Relaxed structures: SnSSe

Sheets with different numbers of (100) layers were taken from layered SnSSe, stacked as in the bulk. Indices refer to the conventional cell of the ordered crystal (P2/m). On the hexagonal axes of the simpler crystal in which S and Se aren't told apart, (100) is of the type {0001}. Each sheet stands free in vacuum, and its atoms and in-plane lattice relaxed.

A sheet of SnSSe (P2/m), 1 layer, relaxed in PBE+D3(BJ):
6
Lattice="3.7481 0 0 0 6.4745 0 0 0 16.2434" pbc="T T F"
Se 1.874 1.075 6.49
S 0 4.324 6.669
Sn 0 0 8.122
Sn 1.874 3.237 8.122
S 0 2.151 9.575
Se 1.874 5.399 9.753

A sheet of SnSSe (P2/m), 2 layers, relaxed in PBE+D3(BJ):
12
Lattice="3.7527 0 0 0 6.4828 0 0 0 22.1716" pbc="T T F"
Se 1.876 1.073 6.492
S 0 4.334 6.661
Sn 0 0 8.125
Sn 1.876 3.243 8.107
S 0 2.164 9.565
Se 1.876 5.398 9.745
Se 1.876 1.149 12.426
S 0 4.384 12.606
Sn 0 0.064 14.047
Sn 1.876 3.304 14.064
S 0 2.213 15.511
Se 1.876 5.474 15.68

A sheet of SnSSe (P2/m), 3 layers, relaxed in PBE+D3(BJ):
18
Lattice="3.7534 0 0 0 6.4842 0 0 0 28.0999" pbc="T T F"
Se 1.877 1.07 6.473
S 0 4.332 6.642
Sn 1.877 3.241 8.089
Sn 0 6.481 8.106
S 0 2.161 9.547
Se 1.877 5.397 9.727
Se 1.877 1.145 12.426
S 0 4.389 12.597
Sn 0 0.064 14.05
Sn 1.877 3.307 14.05
S 0 2.224 15.503
Se 1.877 5.468 15.674
Se 1.877 1.216 18.373
S 0 4.452 18.553
Sn 0 0.132 19.994
Sn 1.877 3.372 20.011
S 0 2.281 21.458
Se 1.877 5.543 21.627

A sheet of SnSSe (P2/m), 5 layers, relaxed in PBE+D3(BJ):
30
Lattice="3.7553 0 0 0 6.4875 0 0 0 39.9564" pbc="T T F"
Se 1.878 1.071 6.47
S 0 4.334 6.639
Sn 1.878 3.242 8.085
Sn 0 6.484 8.102
S 0 2.162 9.542
Se 1.878 5.399 9.722
Se 1.878 1.144 12.41
S 0 4.388 12.581
Sn 0 0.062 14.033
Sn 1.878 3.306 14.033
S 0 2.222 15.485
Se 1.878 5.468 15.656
Se 1.878 1.21 18.355
S 0 4.456 18.526
Sn 0 0.129 19.978
Sn 1.878 3.373 19.978
S 0 2.29 21.43
Se 1.878 5.535 21.601
Se 1.878 1.277 24.301
S 0 4.523 24.472
Sn 0 0.196 25.924
Sn 1.878 3.44 25.923
S 0 2.357 27.375
Se 1.878 5.602 27.547
Se 1.878 1.346 30.235
S 0 4.583 30.414
Sn 0 0.261 31.854
Sn 1.878 3.503 31.871
S 0 2.411 33.317
Se 1.878 5.675 33.486
